Magnetic moments of Ba3NiSi2O8 (C2/c)

The starting structure is that of Sr3MgSi2O8 (C2/c), with Mg replaced by Ni, and Sr replaced by Ba.

VASP relaxed the atoms and the lattice in PBE+U, with PBE PAW potentials (O, Si, Ni_pv, Ba_sv_GW), a 520 eV cutoff, Gaussian smearing of 0.05 eV, U = 6.2 eV on Ni d and 5×5×2 k-points along the computed cell's own vectors. r2SCAN was run once at that geometry, with no U, from the same starting spins. The spins are collinear and spin–orbit coupling is left out, so no moment has an orbital part. An atom's moment is the part within a sphere round it, so the atoms' moments needn't add up to the cell's. In a test, such moments on V to Ni lay typically 0.2 to 0.4 μB from measured ordered moments. In a test, a search of spin orders like the one below ended with antiparallel spins for three in four known antiferromagnets, and with parallel ones for seven in eight ferromagnets.

Computing times, on virtual CPUs of a shared server
Method | k-points | Work | Runs | Total CPU time
PBE+U (VASP) | 5×5×2 | 1 cell of 28 atoms, relaxed | 7 | 7.9 h
r2SCAN (VASP) | 5×5×2 | 1 cell of 28 atoms, fixed geometry | 1 | 2.5 h
A total includes any relaxation, mostly from another method's geometry, and further runs for band edges, spin states, other properties or references, whose cells and meshes can differ.

The PBE+U formation energy is against the pure elements, each relaxed by the same method but with no U on Ni. It includes the fitted corrections of Wang et al. (2021) that the Materials Project uses: −0.687 eV for each O and −2.541 eV for each Ni. In a test on known compounds, such values lay typically 0.05 eV per atom from measured enthalpies, and over 0.18 in one case of ten. It doesn't show whether the crystal is stable against other compounds.

Net spin moment of the 28-atom cell: PBE+U gives 4.00 μB, r2SCAN gives 4.00 μB
Formation energy: PBE+U gives −3.069 eV/atom
Volume: PBE+U gives 14.47 Å³ per atom

In PBE+U the state given has parallel spins, and a gap at the computed k-points. Its spins started with sizes of 3 μB on Ni. The crystal was first relaxed from a start with parallel spins, and one other pattern of signs was then tried at that geometry. The first state is the one given. The other had antiparallel spins that cancel, and lay within 1 meV per atom of Ni of it, above or below. So small a difference leaves the true order open. The relaxation kept the symmetry of the atoms and their starting spins. Any distortions of under 0.02 Å were then averaged out.

The crystal is monoclinic, C2/c (No. 15), with a = 9.778 Å, b = 5.658 Å, c = 14.643 Å, β = 90.3°. These and the sites are of the conventional cell, and the computed one has 28 atoms.

Element | Site | Position | Spin moment in PBE+U (μB) | Spin moment in r2SCAN (μB)
O | 8f | 0.0849, 0.2727, 0.4192 | 0.02 | 0.03
O | 8f | 0.1764, 0.0105, 0.0874 | 0.02 | 0.03
O | 8f | 0.1680, 0.4512, 0.2604 | 0.00 | 0.01
O | 8f | 0.4144, 0.2457, 0.0996 | 0.02 | 0.04
Si | 8f | 0.3344, 0.0010, 0.6306 | 0.01 | 0.01
Ni | 4a | 0, 0, 0 | 1.83 | 1.74
Ba | 4e | 0, 0.0304, 1/4 | 0.00 | 0.00
Ba | 8f | 0.3316, 0.0053, 0.4120 | 0.00 | 0.00